Relaxed structures: CsCl

In CsCl, every Cs atom was replaced by Li, K or Tl. Each began in the structure of CsCl, and the atoms and the lattice relaxed within its symmetry.

CsCl (Fm-3m), relaxed in PBE (CP2K):
{"group": "Fm-3m", "cell": {"a": 7.137}, "sites": [["Cl", "4b", 0, 0, 0.5], ["Cs", "4a", 0, 0, 0]]}

LiCl (Fm-3m), relaxed in r2SCAN (VASP):
{"group": "Fm-3m", "cell": {"a": 5.105}, "sites": [["Cl", "4b", 0, 0, 0.5], ["Li", "4a", 0, 0, 0]]}

KCl (Fm-3m), relaxed in PBE (CP2K):
{"group": "Fm-3m", "cell": {"a": 6.402}, "sites": [["Cl", "4b", 0, 0, 0.5], ["K", "4a", 0, 0, 0]]}

TlCl (Fm-3m), relaxed in PBE (CP2K):
{"group": "Fm-3m", "cell": {"a": 6.543}, "sites": [["Cl", "4b", 0, 0, 0.5], ["Tl", "4a", 0, 0, 0]]}

TlCl (Fm-3m), held on the lattice of CsCl, relaxed in PBEsol (VASP):
{"group": "Fm-3m", "cell": {"a": 6.902}, "sites": [["Cl", "4b", 0, 0, 0.5], ["Tl", "4a", 0, 0, 0]]}

TlCl (Fm-3m), held on the lattice of CsCl, relaxed in r2SCAN (VASP):
{"group": "Fm-3m", "cell": {"a": 7.003}, "sites": [["Cl", "4b", 0, 0, 0.5], ["Tl", "4a", 0, 0, 0]]}

TlCl (Fm-3m), held on the lattice of CsCl, relaxed in PBE (CP2K):
{"group": "Fm-3m", "cell": {"a": 7.137}, "sites": [["Cl", "4b", 0, 0, 0.5], ["Tl", "4a", 0, 0, 0]]}
